Tetragonal Rb4Cl2AtI from first principles

This crystal was derived from Rb4Cl2BrI (I4/mmm) by replacing Br by At.

How was it computed?
HSE06: hybrid DFT (our DFT code), gave the structure
r2SCAN: meta-GGA DFT (our DFT code), relaxed for itself
r2SCAN+SOC: meta-GGA DFT (our DFT code), relaxed for itself

Computing times, on virtual CPUs of a shared AMD EPYC server
Method | k-points | One run
HSE06 (our DFT code) | 5×5×5 | 76 s on 12 CPUs
r2SCAN (our DFT code) | 5×5×5 | 66 s on 1 CPU
r2SCAN+SOC (our DFT code) | 5×5×5 | 75 s on 4 CPUs
MN15-L (VASP) | 5×5×5 | not given
DSH (our DFT code) | 3×3×3 | 2.2 min on 2 CPUs
One run is the wall time to compute the 8-atom cell from scratch, at fixed geometry with those k-points, plus any analysis of its bands, orbitals and charges, which differs between methods. One run of DSH (our DFT code) leaves out the run for its permittivity.

The formation energy's elemental references include the I2 molecule. Spin-orbit coupling splits the 6p bands of At by 2 eV or more, so the gaps, masses and densities of states of a method without it are rough.

Where are the atoms?
Tetragonal, I4/mmm (No. 139), with a = 7.186 Å, c = 14.366 Å
Cl 4d (0, 1/2, 1/4)
At 2b (0, 0, 1/2)
Rb 4c (0, 1/2, 0), 4e (0, 0, 0.2473)
I 2a (0, 0, 0)

What does the calculation predict?
Band gap (eV): HSE06 gives 4.73, r2SCAN gives 4.35, r2SCAN+SOC gives 3.65
Formation energy (eV/atom): HSE06 gives −1.845, r2SCAN gives −1.954, r2SCAN+SOC gives −1.868
Volume per atom (Å³): HSE06 gives 46.37, r2SCAN gives 45.53, r2SCAN+SOC gives 45.57
Harmonic-mean electron mass (m_e): r2SCAN gives 0.374, r2SCAN+SOC gives 0.372

In HSE06 the gap is direct. The hybrid DSH in our DFT code disagrees on the band gap, giving 6.69 eV. Local-orbital LDA in the program CP2K disagrees on the volume per atom, giving 40.95 Å³.

What is known of its stability?
At 0 K, HSE06 finds no imaginary vibration at the zone centre, though PBEsol in our DFT code finds a vibration that is very soft or unstable.